Relaxed structures: AgC4NH3I

One point defect at a time was put into AgC4NH3I: C vacancy (site 4 of 4); I vacancy. The perfect cell has 60 atoms. Its lattice was held, and the atoms relaxed.

AgC4NH3I (P-1), relaxed in r2SCAN+D3(BJ):
{"group": "P-1", "cell": {"a": 4.6, "b": 7.644, "c": 9.219, "alpha": 107.76, "beta": 104.36, "gamma": 101.89}, "sites": [["Ag", "2i", 0.2645, 0.6631, 0.0458], ["C", "2i", 0.0735, 0.7886, 0.5446], ["C", "2i", 0.1546, 0.7797, 0.4099], ["C", "2i", 0.2506, 0.9432, 0.6917], ["C", "2i", 0.4166, 0.9246, 0.4233], ["H", "2i", 0.0213, 0.665, 0.2935], ["H", "2i", 0.1258, 0.3197, 0.4602], ["H", "2i", 0.1862, 0.9539, 0.7989], ["I", "2i", 0.3203, 0.33, 0.138], ["N", "2i", 0.4952, 0.0821, 0.7082]]}

AgC4NH3I (P-1), relaxed in rVV10:
{"group": "P-1", "cell": {"a": 4.642, "b": 7.537, "c": 9.334, "alpha": 107.29, "beta": 103.57, "gamma": 102.68}, "sites": [["Ag", "2i", 0.2525, 0.6773, 0.0456], ["C", "2i", 0.0663, 0.7825, 0.5428], ["C", "2i", 0.1512, 0.7765, 0.41], ["C", "2i", 0.2434, 0.9369, 0.6889], ["C", "2i", 0.4162, 0.9245, 0.4239], ["H", "2i", 0.0181, 0.6614, 0.2947], ["H", "2i", 0.1359, 0.3282, 0.4626], ["H", "2i", 0.1759, 0.9452, 0.7945], ["I", "2i", 0.3305, 0.3293, 0.1413], ["N", "2i", 0.4922, 0.0787, 0.7061]]}

A neutral C vacancy (site 4 of 4) in AgC4NH3I (P-1), 60-atom cell, relaxed in r2SCAN+D3(BJ):
59
Lattice="2.2722 3.3717 8.2812 6.1333 7.5138 0.0124 -7.6651 7.4387 -0.0242" pbc="T T T"
Ag 1.687 2.679 0.412
Ag -1.334 10.259 0.408
I 2.129 5.428 1.205
I -2.448 5.468 1.19
I -0.992 13.066 1.151
H 4.842 8.185 1.277
H -4.436 7.778 1.691
H 0.197 7.849 1.672
C 3.864 8.246 1.75
H -0.096 3.432 2.444
N -5.904 9.001 2.423
N -1.247 9.098 2.414
H -3.086 10.981 2.41
N 3.32 8.963 2.525
H 1.577 10.942 2.453
C -5.013 8.04 2.571
C -0.379 8.114 2.552
C 0.058 2.959 3.407
C -2.936 10.505 3.372
C 1.714 10.475 3.42
C 1.019 1.935 3.526
C 2.622 9.408 3.548
C -1.989 9.471 3.492
H -4.035 6.596 3.839
H 0.571 6.644 3.811
C -4.782 7.378 3.79
C -0.169 7.433 3.763
H 4.409 7.438 4.229
H -4.382 11.676 4.43
C 5.48 10.846 4.527
C -3.651 10.88 4.476
C 1.012 10.878 4.52
H 4.732 11.627 4.481
H 0.295 11.685 4.477
C 2.836 8.74 4.838
C -1.833 8.842 4.757
C -0.331 16.28 4.787
C -0.888 7.804 4.865
C 0.633 15.26 4.908
C 3.752 7.764 5.021
C -3.434 10.208 5.691
C 1.212 10.177 5.737
C 5.712 10.183 5.746
H -0.743 7.322 5.825
N -2.569 9.222 5.838
N 2.041 9.181 5.9
N 6.603 9.222 5.893
H 0.792 14.791 5.872
H 3.876 7.306 5.99
H 5.138 10.45 6.627
H -4.005 10.479 6.572
H 0.629 10.461 6.609
I 1.784 5.25 7.045
I -1.34 12.733 7.251
I 3.267 12.821 7.264
Ag 2.152 8.126 7.906
Ag -2.578 8.221 7.924
Ag -0.979 15.559 7.892
Ag -0.455 6.407 8.143

A neutral C vacancy (site 4 of 4) in AgC4NH3I (P-1), 60-atom cell, relaxed in rVV10:
59
Lattice="2.3519 3.3445 8.4631 6.2242 7.4145 0.0625 -7.7016 7.2774 -0.0473" pbc="T T T"
Ag 1.597 2.578 0.449
Ag -1.41 9.882 0.432
I -2.329 5.305 1.235
I -0.87 12.792 1.247
I 2.3 5.366 1.33
H 5.007 8.026 1.389
H -4.424 7.58 1.737
H 0.258 7.62 1.813
C 4.023 8.09 1.863
H -3.098 10.747 2.44
H -0.08 3.411 2.526
N -5.91 8.805 2.476
N -1.223 8.875 2.512
H 1.648 10.768 2.499
C -5.003 7.844 2.625
N 3.464 8.829 2.624
C -0.325 7.91 2.689
C -2.942 10.306 3.424
C 0.086 2.941 3.497
C 1.79 10.318 3.482
C 1.053 1.911 3.615
C -1.973 9.285 3.584
C 2.731 9.273 3.638
H -4.002 6.405 3.903
C -4.758 7.189 3.854
C -0.096 7.283 3.935
H 0.668 6.509 4.016
H 4.532 7.302 4.357
H 3.281 4.223 4.489
C -3.671 10.713 4.518
H 0.314 11.515 4.505
C 1.059 10.725 4.574
H 4.849 11.525 4.632
C 5.603 10.739 4.677
C 2.946 8.624 4.947
C -1.798 8.706 4.881
C -0.226 15.999 4.913
C -0.825 7.688 5.031
C 0.749 14.976 5.032
C 3.868 7.643 5.148
C -3.444 10.088 5.764
C 1.279 10.066 5.817
C 5.848 10.084 5.906
H -0.66 7.25 6.015
N -2.547 9.122 5.952
N 2.145 9.09 6.009
H 0.92 14.508 6.003
H 3.988 7.186 6.126
N 6.75 9.118 6.054
H -4.03 10.383 6.636
H 0.69 10.367 6.687
H 5.277 10.361 6.794
I 1.787 5.217 7.213
I -1.35 12.498 7.385
I 3.274 12.593 7.371
Ag 2.464 8.287 8.098
Ag -2.374 8.397 8.128
Ag -0.751 15.389 8.072
Ag -0.585 6.199 8.327

A neutral I vacancy in AgC4NH3I (P-1), 60-atom cell, spin-polarized, relaxed in r2SCAN+D3(BJ):
59
Lattice="2.2722 3.3717 8.2812 6.1333 7.5138 0.0124 -7.6651 7.4387 -0.0242" pbc="T T T"
Ag 1.334 2.223 0.259
Ag -1.373 10.122 0.414
Ag 3.102 10.208 0.522
I -0.805 13.08 1.219
I -2.419 5.496 1.265
H 0.248 7.768 1.626
H -4.231 8.071 1.607
H 4.565 7.83 1.746
H -0.16 3.443 2.34
N -5.811 9.174 2.333
N -1.149 9.054 2.401
H -2.957 10.957 2.42
C -0.308 8.031 2.518
C -4.833 8.278 2.484
N 3.156 9.113 2.517
C 4.022 8.112 2.642
H 1.411 11.101 2.59
C 0.019 2.969 3.299
C 1.063 2.037 3.422
C -2.808 10.482 3.383
C -1.868 9.439 3.488
C 1.563 10.602 3.539
C 2.46 9.522 3.617
H 0.567 6.496 3.744
H -3.788 6.891 3.743
C -0.123 7.33 3.711
C -4.585 7.621 3.684
C 4.257 7.443 3.845
H 4.996 6.654 3.884
C 5.373 10.773 4.413
H 4.564 11.489 4.354
C -3.513 10.865 4.498
H -4.247 11.659 4.463
C 0.896 11.001 4.678
H 0.212 11.839 4.663
C -0.259 16.377 4.68
C -0.82 7.716 4.835
C -1.711 8.799 4.75
C 0.779 15.436 4.799
C 2.622 8.872 4.875
C 3.558 7.827 4.968
C 5.635 10.128 5.62
C -3.284 10.199 5.706
H -0.709 7.196 5.778
N -2.416 9.207 5.844
N 6.626 9.249 5.775
H 0.962 14.949 5.752
H 3.721 7.345 5.925
C 1.083 10.293 5.866
N 1.901 9.245 5.969
H 5.036 10.345 6.496
H -3.834 10.483 6.597
H 0.533 10.564 6.76
I 1.437 5.049 7.049
I 3.184 12.911 7.143
I -1.533 13.15 7.245
Ag 1.413 7.741 7.578
Ag -0.399 15.78 7.681
Ag -2.364 8.192 7.89

A neutral I vacancy in AgC4NH3I (P-1), 60-atom cell, spin-polarized, relaxed in rVV10:
59
Lattice="2.3519 3.3445 8.4631 6.2242 7.4145 0.0625 -7.7016 7.2774 -0.0473" pbc="T T T"
Ag 1.295 2.196 0.335
Ag -1.422 9.775 0.407
Ag 3.084 9.961 0.562
I -2.386 5.421 1.322
I -0.725 12.884 1.26
H 0.329 7.548 1.712
H -4.241 7.911 1.652
H 4.653 7.648 1.851
N -5.832 9.011 2.4
H -0.17 3.441 2.458
C -4.837 8.117 2.542
N -1.084 8.856 2.465
H -2.904 10.777 2.451
C -0.228 7.833 2.605
N 3.232 8.951 2.612
H 1.469 10.954 2.667
C 4.111 7.949 2.75
C 0.023 2.961 3.42
C -2.754 10.316 3.427
C 1.083 2.033 3.531
C -1.806 9.271 3.554
C 1.632 10.467 3.628
C -4.568 7.46 3.749
C 2.537 9.383 3.718
H -3.759 6.732 3.798
C -0.033 7.161 3.822
H 0.667 6.327 3.876
H 5.105 6.509 4.02
C 4.358 7.301 3.972
C -3.467 10.721 4.542
H 4.65 11.371 4.549
H -4.209 11.516 4.49
C 5.472 10.657 4.598
H 0.272 11.725 4.745
C -1.637 8.655 4.839
C 0.965 10.884 4.771
C -0.161 16.108 4.82
C -0.735 7.573 4.946
C 0.893 15.17 4.929
C 2.711 8.748 4.993
C 3.657 7.701 5.099
C 5.752 10.01 5.81
C -3.232 10.082 5.772
H -0.612 7.075 5.907
N -2.347 9.091 5.934
H 1.091 14.681 5.885
N 6.762 9.135 5.956
C 1.159 10.192 5.976
H 3.829 7.232 6.068
N 1.986 9.138 6.092
H 5.154 10.222 6.696
H -3.786 10.384 6.661
H 0.605 10.474 6.873
I 1.502 4.945 7.218
I 3.276 12.72 7.287
I -1.503 12.893 7.395
Ag 1.573 7.68 7.793
Ag -0.26 15.552 7.879
Ag -2.228 8.182 8.038
